ScBiSb2Se3Te3 (Pm)

This crystal was derived from Bi2Sb2Se3Te3 (Pm; itself made from Bi2Te3 by substitution) by replacing 50% of the Bi by Sc in an ordered pattern.

How was it computed?
PBE: plane-wave DFT (VASP), gave the structure
G0W0@PBE: many-body GW (VASP), at the PBE geometry
SevenNet-0: machine-learned potential, relaxed for itself

Computing times, on virtual CPUs of a shared server
Method | k-points | One run
PBE (VASP) | 4×6×3 | 4.7 min on 1 CPU
revTPSS (VASP) | 4×6×3 | 5.1 min on 2 CPUs
r2SCAN0 (VASP) | 2×4×2 | 9.3 min on 4 CPUs
G0W0@PBE (VASP) | 2×3×1 | 38 min on 16 CPUs
SevenNet-0 | n/a | under 1 s on 1 CPU
One run is the wall time to compute the 10-atom cell from scratch, at fixed geometry with those k-points, plus any analysis of its bands, orbitals and charges, which differs between methods.

The G0W0@PBE k-mesh misses a band edge, which was reached by a step of 0.19 eV along the PBE bands. Spin-orbit coupling is left out of the properties listed below, though the crystal holds Bi and Te.

Where are the atoms?
Monoclinic, Pm (No. 6), with a = 7.275 Å, b = 4.160 Å, c = 10.871 Å, β = 103.3°
Se 1a (0.242, 0, 0.6774), 1b (0.271, 1/2, 0.3231), 1b (0.513, 1/2, 0.9871)
Sb 1b (0.102, 1/2, 0.8012), 1b (0.897, 1/2, 0.1837)
Te 1a (0.797, 0, 0.3556), 1a (0.986, 0, 0.9888), 1b (0.704, 1/2, 0.6704)
Sc 1a (0.592, 0, 0.8311)
Bi 1a (0.397, 0, 0.1816)

What does the calculation predict?
Property | Method and value
Band gap (eV) | PBE gives 0.83, G0W0@PBE gives 1.21
Formation energy (eV/atom) | PBE gives −0.519, SevenNet-0 gives −0.539
Volume per atom (Å³) | PBE gives 32.02, SevenNet-0 gives 31.98
Bulk modulus (GPa) | SevenNet-0 gives 12
Harmonic-mean hole mass (m_e) | PBE gives 0.63

In PBE the gap is indirect; the valence edge is mainly Se p and Te p. The hybrid r2SCAN0 in the program VASP disagrees on the band gap, giving 1.96 eV.

What is known of its stability?
At 0 K, SevenNet-0 finds no imaginary vibration in a supercell of 80 atoms.